Relaxed structures: Ta2Ni

The amount of Co in Ta2Ni was varied, by putting it in place of one Ni atom in cells of 48, 24 and 12 atoms. In each cell the atoms and the lattice relaxed.

Co substituting for Ni in Ta2Ni (I4/mcm), 6.25% Co, relaxed in PBEsol (our DFT code):
{"group": "I422", "cell": {"a": 12.312, "c": 9.629}, "sites": [["Co", "2a", 0, 0, 0], ["Ni", "2b", 0, 0, 0.5], ["Ni", "4c", 0, 0.5, 0], ["Ni", "4d", 0, 0.5, 0.25], ["Ni", "4e", 0, 0, 0.2507], ["Ni", "8g", 0.2497, 0.2497, 0], ["Ni", "8j", 0.25, 0.25, 0.25], ["Ta", "16k", 0.0788, 0.1696, 0.1249], ["Ta", "16k", 0.0794, 0.1707, 0.6247], ["Ta", "16k", 0.0795, 0.3295, 0.3749], ["Ta", "16k", 0.0795, 0.3294, 0.8749]]}

Co substituting for Ni in Ta2Ni (I4/mcm), 12.5% Co, relaxed in PBEsol (our DFT code):
{"group": "I422", "cell": {"a": 8.695, "c": 9.649}, "sites": [["Co", "2b", 0, 0, 0.5], ["Ni", "2a", 0, 0, 0], ["Ni", "4c", 0, 0.5, 0], ["Ni", "4d", 0, 0.5, 0.25], ["Ni", "4e", 0, 0, 0.2495], ["Ta", "16k", 0.0908, 0.2486, 0.3752], ["Ta", "16k", 0.0911, 0.25, 0.8751]]}

Co substituting for Ni in Ta2Ni (I4/mcm), 25% Co, relaxed in PBEsol (our DFT code):
{"group": "P422", "cell": {"a": 6.136, "c": 4.837}, "sites": [["Co", "1a", 0, 0, 0], ["Ni", "1b", 0, 0, 0.5], ["Ni", "1c", 0.5, 0.5, 0], ["Ni", "1d", 0.5, 0.5, 0.5], ["Ta", "8p", 0.1579, 0.3394, 0.2495]]}

Co substituting for Ni in Ta2Ni (I4/mcm), 25% Co, relaxed in PBE (GPAW):
{"group": "P422", "cell": {"a": 6.207, "c": 4.896}, "sites": [["Co", "1a", 0, 0, 0], ["Ni", "1b", 0, 0, 0.5], ["Ni", "1c", 0.5, 0.5, 0], ["Ni", "1d", 0.5, 0.5, 0.5], ["Ta", "8p", 0.1578, 0.3394, 0.2495]]}

Co substituting for Ni in Ta2Ni (I4/mcm), 25% Co, relaxed in LAK (VASP):
{"group": "P422", "cell": {"a": 6.247, "c": 4.952}, "sites": [["Co", "1a", 0, 0, 0], ["Ni", "1b", 0, 0, 0.5], ["Ni", "1c", 0.5, 0.5, 0], ["Ni", "1d", 0.5, 0.5, 0.5], ["Ta", "8p", 0.1582, 0.3384, 0.2493]]}
